Relaxed structures: Th4N2Bi2SO

In Th4N2Bi2SO, every Bi atom was replaced by As or Sb. Each began in the structure of Th4N2Bi2SO, and the atoms and the lattice relaxed within its symmetry.

Th4N2As2SO (C222), unstable to distortion according to a learned potential, relaxed in PBEsol (VASP):
{"group": "C222", "cell": {"a": 5.698, "b": 12.696, "c": 5.701}, "sites": [["As", "4k", 0.25, 0.25, 0.7498], ["N", "2b", 0, 0.5, 0], ["N", "2d", 0, 0, 0.5], ["O", "2c", 0, 0.5, 0.5], ["S", "2a", 0, 0, 0], ["Th", "8l", 0.2316, 0.3942, 0.268]]}

Th4N2As2SO (C222), unstable to distortion according to a learned potential, relaxed in LAK (VASP):
{"group": "C222", "cell": {"a": 5.819, "b": 13.015, "c": 5.837}, "sites": [["As", "4k", 0.25, 0.25, 0.7434], ["N", "2b", 0, 0.5, 0], ["N", "2d", 0, 0, 0.5], ["O", "2c", 0, 0.5, 0.5], ["S", "2a", 0, 0, 0], ["Th", "8l", 0.2321, 0.3964, 0.2685]]}

Th4N2As2SO (C222), unstable to distortion according to a learned potential, relaxed in HSE06 (VASP):
{"group": "C222", "cell": {"a": 5.736, "b": 12.851, "c": 5.747}, "sites": [["As", "4k", 0.25, 0.25, 0.7539], ["N", "2b", 0, 0.5, 0], ["N", "2d", 0, 0, 0.5], ["O", "2a", 0, 0, 0], ["S", "2c", 0, 0.5, 0.5], ["Th", "8l", 0.2318, 0.1041, 0.2317]]}

Th4N2Sb2SO (C222), relaxed in PBEsol (VASP):
{"group": "C222", "cell": {"a": 5.844, "b": 12.956, "c": 5.838}, "sites": [["N", "2b", 0, 0.5, 0], ["N", "2d", 0, 0, 0.5], ["O", "2c", 0, 0.5, 0.5], ["S", "2a", 0, 0, 0], ["Sb", "4k", 0.25, 0.25, 0.7573], ["Th", "8l", 0.2323, 0.3998, 0.2677]]}

Th4N2Sb2SO (C222), relaxed in LAK (VASP):
{"group": "C222", "cell": {"a": 5.969, "b": 13.334, "c": 5.974}, "sites": [["N", "2b", 0, 0.5, 0], ["N", "2d", 0, 0, 0.5], ["O", "2c", 0, 0.5, 0.5], ["S", "2a", 0, 0, 0], ["Sb", "4k", 0.25, 0.25, 0.7524], ["Th", "8l", 0.2326, 0.402, 0.2679]]}

Th4N2Sb2SO (C222), relaxed in HSE06 (VASP):
{"group": "C222", "cell": {"a": 5.878, "b": 13.12, "c": 5.878}, "sites": [["N", "2b", 0, 0.5, 0], ["N", "2d", 0, 0, 0.5], ["O", "2c", 0, 0.5, 0.5], ["S", "2a", 0, 0, 0], ["Sb", "4k", 0.25, 0.25, 0.7549], ["Th", "8l", 0.2323, 0.4011, 0.2678]]}

Th4N2Sb2SO (C222), held on the lattice of Th4N2Bi2SO, relaxed in r2SCAN (VASP):
{"group": "C222", "cell": {"a": 5.952, "b": 13.258, "c": 5.953}, "sites": [["N", "2b", 0, 0.5, 0], ["N", "2d", 0, 0, 0.5], ["O", "2c", 0, 0.5, 0.5], ["S", "2a", 0, 0, 0], ["Sb", "4k", 0.25, 0.25, 0.7513], ["Th", "8l", 0.2323, 0.4021, 0.2678]]}

Th4N2Sb2SO (C222), held on the lattice of Th4N2Bi2SO, relaxed in PBEsol (VASP):
{"group": "C222", "cell": {"a": 5.897, "b": 13.061, "c": 5.891}, "sites": [["N", "2b", 0, 0.5, 0], ["N", "2d", 0, 0, 0.5], ["O", "2c", 0, 0.5, 0.5], ["S", "2a", 0, 0, 0], ["Sb", "4k", 0.25, 0.25, 0.7549], ["Th", "8l", 0.2322, 0.4011, 0.2677]]}

Th4N2Sb2SO (C222), held on the lattice of Th4N2Bi2SO, relaxed in LAK (VASP):
{"group": "C222", "cell": {"a": 6.031, "b": 13.466, "c": 6.035}, "sites": [["N", "2b", 0, 0.5, 0], ["N", "2d", 0, 0, 0.5], ["O", "2c", 0, 0.5, 0.5], ["S", "2a", 0, 0, 0], ["Sb", "4k", 0.25, 0.25, 0.749], ["Th", "8l", 0.2326, 0.4034, 0.2681]]}

Th4N2Sb2SO (C222), held on the lattice of Th4N2Bi2SO, relaxed in HSE06 (VASP):
{"group": "C222", "cell": {"a": 5.928, "b": 13.218, "c": 5.929}, "sites": [["N", "2b", 0, 0.5, 0], ["N", "2d", 0, 0, 0.5], ["O", "2c", 0, 0.5, 0.5], ["S", "2a", 0, 0, 0], ["Sb", "4k", 0.25, 0.25, 0.7522], ["Th", "8l", 0.2323, 0.4023, 0.2679]]}
